Crystal record: BaAg2Zn (R-3m)

BaAg2Zn was built from SrAg2Zn (R-3m) by replacing Sr by Ba.

How was it computed?
r2SCAN: meta-GGA DFT (our DFT code), gave the structure
HSE06: hybrid DFT (our DFT code), relaxed for itself

Computing times, on virtual CPUs of a shared AMD EPYC server
Method | k-points | One run
r2SCAN (our DFT code) | 10×10×10 | 54 s on 1 CPU
LAK (VASP) | 10×10×10 | not given
HSE06 (our DFT code) | 8×8×8 | 42 s on 6 CPUs
One run is the wall time to compute the 4-atom cell from scratch, at fixed geometry with those k-points, plus any analysis of its bands, orbitals and charges, which differs between methods.

The plasma energy is the unscreened one, from the bands' slopes on the Fermi surface, which was sampled on a fine grid of its own, and not on the k-mesh. It is not the plasmon's energy, which is shifted by transitions between bands. Among metals that have been measured, Drude fits to optical data mostly come within 10% of such values for simple and noble metals. They are up to about 40% lower for transition metals and their compounds, and lower still for strongly correlated ones. The mean over directions is a root mean square, and can be far from the value in any one direction: here the values in the basal plane and along c differ by a factor of up to 1.8. The resistivity is only the part that phonons cause in a perfect, ordered crystal, by the Boltzmann equation with harmonic phonons and no thermal expansion. In tests, half of 74 compounds measured 1.1 to 2 times r2SCAN's value, or 1.2 to 2.1 times PBEsol's, in part from their defects. A quarter measured more, carbides often several times as much, and a few about a third less than was computed. The mean over directions is the inverse of the mean conductivity, and is near a polycrystal's value. HSE06 tends to make a metal's bands too wide and its moments too large, so a GGA is often nearer to measurement.

Where are the atoms?
Trigonal, R-3m (No. 166, hexagonal axes), with a = 4.642 Å, c = 16.956 Å
Zn 3b (0, 0, 1/2)
Ba 3a (0, 0, 0)
Ag 6c (0, 0, 0.1963)

What is known of its stability?
At 0 K, r2SCAN finds no imaginary vibration in a supercell of 256 atoms.

What does the calculation predict?
Formation energy (eV/atom): r2SCAN gives −0.216, HSE06 gives −0.212
Volume per atom (Å³): r2SCAN gives 26.37, HSE06 gives 27.33
Resistivity from phonons at 300 K (mean over directions), in μΩ cm: r2SCAN gives 22.8
Drude plasma energy (mean over directions), in eV: r2SCAN gives 5.06

It has no band gap in r2SCAN. It has none in HSE06 either.